Relaxed structures: TiSn2S3Se3

Biaxial strain was applied to TiSn2S3Se3 in the (0001) plane. Positive strain is tensile. Indices refer to the conventional cell of the ordered crystal (P3m1). The atoms and the rest of the lattice relaxed, so that the only stress is the imposed one.

TiSn2S3Se3 (P3m1), -0.75% biaxial strain in the (0001) plane, relaxed in PBE+D3(BJ) (VASP):
{"group": "P3m1", "cell": {"a": 3.632, "c": 17.671}, "sites": [["S", "1b", "1/3", "2/3", 0.0853], ["S", "1b", "1/3", "2/3", 0.4282], ["S", "1c", "2/3", "1/3", 0.5858], ["Se", "1b", "1/3", "2/3", 0.7441], ["Se", "1c", "2/3", "1/3", 0.2499], ["Se", "1c", "2/3", "1/3", 0.9066], ["Sn", "1a", 0, 0, 0.0003], ["Sn", "1a", 0, 0, 0.3435], ["Ti", "1a", 0, 0, 0.6563]]}

TiSn2S3Se3 (P3m1), -1.5% biaxial strain in the (0001) plane, relaxed in PBE+D3(BJ) (VASP):
{"group": "P3m1", "cell": {"a": 3.605, "c": 17.766}, "sites": [["S", "1b", "1/3", "2/3", 0.0854], ["S", "1b", "1/3", "2/3", 0.4284], ["S", "1c", "2/3", "1/3", 0.5853], ["Se", "1b", "1/3", "2/3", 0.7441], ["Se", "1c", "2/3", "1/3", 0.2499], ["Se", "1c", "2/3", "1/3", 0.9067], ["Sn", "1a", 0, 0, 0.0004], ["Sn", "1a", 0, 0, 0.3436], ["Ti", "1a", 0, 0, 0.6563]]}

TiSn2S3Se3 (P3m1), -2.25% biaxial strain in the (0001) plane, relaxed in PBE+D3(BJ) (VASP):
{"group": "P3m1", "cell": {"a": 3.578, "c": 17.859}, "sites": [["S", "1b", "1/3", "2/3", 0.0856], ["S", "1b", "1/3", "2/3", 0.4286], ["S", "1c", "2/3", "1/3", 0.5845], ["Se", "1b", "1/3", "2/3", 0.7443], ["Se", "1c", "2/3", "1/3", 0.25], ["Se", "1c", "2/3", "1/3", 0.9067], ["Sn", "1a", 0, 0, 0.0005], ["Sn", "1a", 0, 0, 0.3437], ["Ti", "1a", 0, 0, 0.6561]]}

TiSn2S3Se3 (P3m1), -2.25% biaxial strain in the (0001) plane, other dimensions held, relaxed in PBE+D3(BJ) (VASP):
{"group": "P3m1", "cell": {"a": 3.578, "c": 17.571}, "sites": [["S", "1b", "1/3", "2/3", 0.087], ["S", "1b", "1/3", "2/3", 0.4296], ["S", "1c", "2/3", "1/3", 0.5835], ["Se", "1b", "1/3", "2/3", 0.7454], ["Se", "1c", "2/3", "1/3", 0.2485], ["Se", "1c", "2/3", "1/3", 0.9055], ["Sn", "1a", 0, 0, 0.0008], ["Sn", "1a", 0, 0, 0.3436], ["Ti", "1a", 0, 0, 0.656]]}
